Relaxed structures: LiBi

In LiBi, every Bi atom was replaced by Mg or As. Each began in the structure of LiBi, and the atoms and the lattice relaxed within its symmetry.

LiBi (P4/mmm), relaxed in PBE (ABINIT):
{"group": "P4/mmm", "cell": {"a": 3.352, "c": 4.298}, "sites": [["Bi", "1a", 0, 0, 0], ["Li", "1d", 0.5, 0.5, 0.5]]}

LiBi (P4/mmm), relaxed in PW91 (GPAW):
{"group": "P4/mmm", "cell": {"a": 3.351, "c": 4.301}, "sites": [["Bi", "1a", 0, 0, 0], ["Li", "1d", 0.5, 0.5, 0.5]]}

LiBi (P4/mmm), relaxed in LAK (VASP):
{"group": "P4/mmm", "cell": {"a": 3.415, "c": 4.397}, "sites": [["Bi", "1a", 0, 0, 0], ["Li", "1d", 0.5, 0.5, 0.5]]}

LiBi (P4/mmm), relaxed in revPBE (SIESTA):
{"group": "P4/mmm", "cell": {"a": 3.394, "c": 4.325}, "sites": [["Bi", "1a", 0, 0, 0], ["Li", "1d", 0.5, 0.5, 0.5]]}

LiMg (P4/mmm), relaxed in PBE (ABINIT):
{"group": "P4/mmm", "cell": {"a": 3.391, "c": 3.525}, "sites": [["Li", "1d", 0.5, 0.5, 0.5], ["Mg", "1a", 0, 0, 0]]}

LiAs (P4/mmm), relaxed in PBE (ABINIT):
{"group": "P4/mmm", "cell": {"a": 2.842, "c": 4.04}, "sites": [["As", "1a", 0, 0, 0], ["Li", "1d", 0.5, 0.5, 0.5]]}

LiAs (P4/mmm), relaxed in PW91 (GPAW):
{"group": "P4/mmm", "cell": {"a": 2.848, "c": 4.048}, "sites": [["As", "1a", 0, 0, 0], ["Li", "1d", 0.5, 0.5, 0.5]]}

LiAs (P4/mmm), relaxed in LAK (VASP):
{"group": "P4/mmm", "cell": {"a": 2.84, "c": 4.062}, "sites": [["As", "1a", 0, 0, 0], ["Li", "1d", 0.5, 0.5, 0.5]]}

LiAs (P4/mmm), relaxed in revPBE (SIESTA):
{"group": "P4/mmm", "cell": {"a": 2.893, "c": 4.096}, "sites": [["As", "1a", 0, 0, 0], ["Li", "1d", 0.5, 0.5, 0.5]]}

LiMg (P4/mmm), held on the lattice of LiBi, relaxed in PBE (ABINIT):
{"group": "P4/mmm", "cell": {"a": 3.352, "c": 4.298}, "sites": [["Li", "1d", 0.5, 0.5, 0.5], ["Mg", "1a", 0, 0, 0]]}

LiMg (P4/mmm), held on the lattice of LiBi, relaxed in PW91 (GPAW):
{"group": "P4/mmm", "cell": {"a": 3.351, "c": 4.301}, "sites": [["Li", "1d", 0.5, 0.5, 0.5], ["Mg", "1a", 0, 0, 0]]}

LiMg (P4/mmm), held on the lattice of LiBi, relaxed in revPBE (SIESTA):
{"group": "P4/mmm", "cell": {"a": 3.394, "c": 4.325}, "sites": [["Li", "1d", 0.5, 0.5, 0.5], ["Mg", "1a", 0, 0, 0]]}
